Relaxed structures: Ta2Si

The amount of Be in Ta2Si was varied, by putting it in place of one Si atom in cells of 48, 24 and 12 atoms. In each cell the atoms and the lattice relaxed.

Ta2Si (I4/mcm), relaxed in AM05 (VASP):
{"group": "I4/mcm", "cell": {"a": 6.133, "c": 5.029}, "sites": [["Si", "4a", 0, 0, 0.25], ["Ta", "8h", 0.1631, 0.3369, 0.5]]}

Ta2Si (I4/mcm), relaxed in SCAN (VASP):
{"group": "I4/mcm", "cell": {"a": 6.127, "c": 5.048}, "sites": [["Si", "4a", 0, 0, 0.25], ["Ta", "8h", 0.1636, 0.3364, 0.5]]}

Be substituting for Si in Ta2Si (I4/mcm), 6.25% Be, relaxed in r2SCAN (our DFT code):
{"group": "I422", "cell": {"a": 12.329, "c": 10.062}, "sites": [["Be", "2b", 0, 0, 0.5], ["Si", "2a", 0, 0, 0], ["Si", "4c", 0, 0.5, 0], ["Si", "4d", 0, 0.5, 0.25], ["Si", "4e", 0, 0, 0.2557], ["Si", "8g", 0.2499, 0.2499, 0], ["Si", "8j", 0.2494, 0.2506, 0.75], ["Ta", "16k", 0.0805, 0.1666, 0.6224], ["Ta", "16k", 0.0812, 0.3315, 0.8751], ["Ta", "16k", 0.0817, 0.3315, 0.3751], ["Ta", "16k", 0.0818, 0.1677, 0.1258]]}

Be substituting for Si in Ta2Si (I4/mcm), 6.25% Be, relaxed in PBEsol (our DFT code):
{"group": "I422", "cell": {"a": 12.264, "c": 10.043}, "sites": [["Be", "2a", 0, 0, 0], ["Si", "2b", 0, 0, 0.5], ["Si", "4c", 0, 0.5, 0], ["Si", "4d", 0, 0.5, 0.25], ["Si", "4e", 0, 0, 0.2442], ["Si", "8g", 0.2499, 0.2499, 0.5], ["Si", "8j", 0.2493, 0.2507, 0.25], ["Ta", "16k", 0.0803, 0.1666, 0.1221], ["Ta", "16k", 0.0809, 0.3313, 0.3751], ["Ta", "16k", 0.0814, 0.3313, 0.875], ["Ta", "16k", 0.0816, 0.1679, 0.6259]]}

Be substituting for Si in Ta2Si (I4/mcm), 6.25% Be, relaxed in HISS (our DFT code):
{"group": "I422", "cell": {"a": 12.306, "c": 10.005}, "sites": [["Be", "2b", 0, 0, 0.5], ["Si", "2a", 0, 0, 0], ["Si", "4c", 0, 0.5, 0], ["Si", "4d", 0, 0.5, 0.25], ["Si", "4e", 0, 0, 0.2559], ["Si", "8g", 0.25, 0.25, 0], ["Si", "8j", 0.2494, 0.2506, 0.75], ["Ta", "16k", 0.081, 0.1663, 0.6225], ["Ta", "16k", 0.0817, 0.3319, 0.8751], ["Ta", "16k", 0.0822, 0.3319, 0.3752], ["Ta", "16k", 0.0823, 0.1673, 0.1258]]}

Be substituting for Si in Ta2Si (I4/mcm), 6.25% Be, relaxed in HSE06 (our DFT code):
{"group": "I422", "cell": {"a": 12.331, "c": 10.05}, "sites": [["Be", "2b", 0, 0, 0.5], ["Si", "2a", 0, 0, 0], ["Si", "4c", 0, 0.5, 0], ["Si", "4d", 0, 0.5, 0.25], ["Si", "4e", 0, 0, 0.2559], ["Si", "8g", 0.25, 0.25, 0], ["Si", "8j", 0.2493, 0.2507, 0.75], ["Ta", "16k", 0.0807, 0.1662, 0.6223], ["Ta", "16k", 0.0815, 0.3318, 0.8751], ["Ta", "16k", 0.0821, 0.3318, 0.3751], ["Ta", "16k", 0.0822, 0.1674, 0.1259]]}

Be substituting for Si in Ta2Si (I4/mcm), 12.5% Be, relaxed in r2SCAN (our DFT code):
{"group": "I422", "cell": {"a": 8.705, "c": 10.043}, "sites": [["Be", "2a", 0, 0, 0], ["Si", "2b", 0, 0, 0.5], ["Si", "4c", 0, 0.5, 0], ["Si", "4d", 0, 0.5, 0.25], ["Si", "4e", 0, 0, 0.244], ["Ta", "16k", 0.0871, 0.2489, 0.3743], ["Ta", "16k", 0.0871, 0.247, 0.8776]]}

Be substituting for Si in Ta2Si (I4/mcm), 12.5% Be, relaxed in PBEsol (our DFT code):
{"group": "I422", "cell": {"a": 8.659, "c": 10.018}, "sites": [["Be", "2a", 0, 0, 0], ["Si", "2b", 0, 0, 0.5], ["Si", "4c", 0, 0.5, 0], ["Si", "4d", 0, 0.5, 0.25], ["Si", "4e", 0, 0, 0.2438], ["Ta", "16k", 0.0875, 0.2488, 0.3741], ["Ta", "16k", 0.0875, 0.2467, 0.8779]]}

Be substituting for Si in Ta2Si (I4/mcm), 12.5% Be, relaxed in HISS (our DFT code):
{"group": "I422", "cell": {"a": 8.685, "c": 9.998}, "sites": [["Be", "2a", 0, 0, 0], ["Si", "2b", 0, 0, 0.5], ["Si", "4c", 0, 0.5, 0], ["Si", "4d", 0, 0.5, 0.25], ["Si", "4e", 0, 0, 0.244], ["Ta", "16k", 0.0861, 0.2473, 0.8772], ["Ta", "16k", 0.0862, 0.2492, 0.3745]]}

Be substituting for Si in Ta2Si (I4/mcm), 12.5% Be, relaxed in HSE06 (our DFT code):
{"group": "I422", "cell": {"a": 8.704, "c": 10.04}, "sites": [["Be", "2a", 0, 0, 0], ["Si", "2b", 0, 0, 0.5], ["Si", "4c", 0, 0.5, 0], ["Si", "4d", 0, 0.5, 0.25], ["Si", "4e", 0, 0, 0.2438], ["Ta", "16k", 0.0864, 0.247, 0.8775], ["Ta", "16k", 0.0865, 0.249, 0.3744]]}

Be substituting for Si in Ta2Si (I4/mcm), 25% Be, relaxed in r2SCAN (our DFT code):
{"group": "P422", "cell": {"a": 6.144, "c": 4.987}, "sites": [["Be", "1b", 0, 0, 0.5], ["Si", "1a", 0, 0, 0], ["Si", "1c", 0.5, 0.5, 0], ["Si", "1d", 0.5, 0.5, 0.5], ["Ta", "8p", 0.1574, 0.3328, 0.7457]]}

Be substituting for Si in Ta2Si (I4/mcm), 25% Be, relaxed in PBEsol (our DFT code):
{"group": "P422", "cell": {"a": 6.114, "c": 4.97}, "sites": [["Be", "1b", 0, 0, 0.5], ["Si", "1a", 0, 0, 0], ["Si", "1c", 0.5, 0.5, 0], ["Si", "1d", 0.5, 0.5, 0.5], ["Ta", "8p", 0.1571, 0.3329, 0.7454]]}

Be substituting for Si in Ta2Si (I4/mcm), 25% Be, relaxed in AM05 (VASP):
{"group": "P422", "cell": {"a": 6.108, "c": 4.963}, "sites": [["Be", "1b", 0, 0, 0.5], ["Si", "1a", 0, 0, 0], ["Si", "1c", 0.5, 0.5, 0], ["Si", "1d", 0.5, 0.5, 0.5], ["Ta", "8p", 0.1572, 0.333, 0.7456]]}

Be substituting for Si in Ta2Si (I4/mcm), 25% Be, relaxed in SCAN (VASP):
{"group": "P422", "cell": {"a": 6.109, "c": 4.967}, "sites": [["Be", "1b", 0, 0, 0.5], ["Si", "1a", 0, 0, 0], ["Si", "1c", 0.5, 0.5, 0], ["Si", "1d", 0.5, 0.5, 0.5], ["Ta", "8p", 0.1571, 0.3322, 0.7451]]}

Be substituting for Si in Ta2Si (I4/mcm), 25% Be, relaxed in HISS (our DFT code):
{"group": "P422", "cell": {"a": 6.129, "c": 4.968}, "sites": [["Be", "1b", 0, 0, 0.5], ["Si", "1a", 0, 0, 0], ["Si", "1c", 0.5, 0.5, 0], ["Si", "1d", 0.5, 0.5, 0.5], ["Ta", "8p", 0.1576, 0.3323, 0.746]]}

Be substituting for Si in Ta2Si (I4/mcm), 25% Be, relaxed in HSE06 (our DFT code):
{"group": "P422", "cell": {"a": 6.143, "c": 4.984}, "sites": [["Be", "1b", 0, 0, 0.5], ["Si", "1a", 0, 0, 0], ["Si", "1c", 0.5, 0.5, 0], ["Si", "1d", 0.5, 0.5, 0.5], ["Ta", "8p", 0.1573, 0.3322, 0.7457]]}
